Trigonal Ru2Ir2Co from first principles

The starting structure is that of Ir (Fm-3m), with 2/5 of the Ir replaced by Ru and 1/5 of the Ir replaced by Co in one ordered arrangement.

How was it computed?
Structure relaxed by PBEsol in the program VASP. Also run on that structure: r2SCAN (VASP). Relaxed separately: the machine-learned potential PET-OMat-S.

Computing times, on virtual CPUs of a shared Intel Xeon server
Method | k-points | One run
PBEsol (VASP) | 17×17×17 | 3.2 min on 12 CPUs
r2SCAN (VASP) | 17×17×17 | 13 min on 16 CPUs
PET-OMat-S | n/a | under 1 s on 1 CPU
One run is the wall time to compute the 5-atom cell from scratch, at fixed geometry with those k-points, plus any analysis of its bands, orbitals and charges, which differs between methods.

The density of states is a broadened average over interpolated bands, and can be 20% or more from the value at the Fermi level itself. The spins were started parallel, and another order may lie lower.

Where are the atoms?
data_Ru2Ir2Co
_symmetry_space_group_name_H-M 'R3m'
_symmetry_Int_Tables_number 160
_cell_length_a 2.662
_cell_length_b 2.662
_cell_length_c 32.128
_cell_angle_alpha 90
_cell_angle_beta 90
_cell_angle_gamma 120
loop_
_atom_site_label
_atom_site_fract_x
_atom_site_fract_y
_atom_site_fract_z
Co1 0 0 0.2007
Ru1 0 0 0.5968
Ru2 0 0 0.4009
Ir1 0 0 0.9991
Ir2 0 0 0.8024

What does the calculation predict?
Property | PBEsol | PET-OMat-S | r2SCAN
Formation energy (eV/atom) | 0.056 | 0.058 | n/a
Spin moment per atom (μB) | 0.26 | n/a | 0.42
Volume per atom (Å³) | 13.15 | 13.60 | n/a
Bulk modulus (GPa) | n/a | 277 | n/a
Density of states at E_F (states/eV per atom) | 1.10 | n/a | 0.97

It has no band gap in PBEsol, and the states at the Fermi level are mainly Ru d, Co d and Ir d.

What is known of its stability?
At 0 K, PET-OMat-S finds no imaginary vibration in a supercell of 80 atoms. In PBEsol it is unstable against its elements.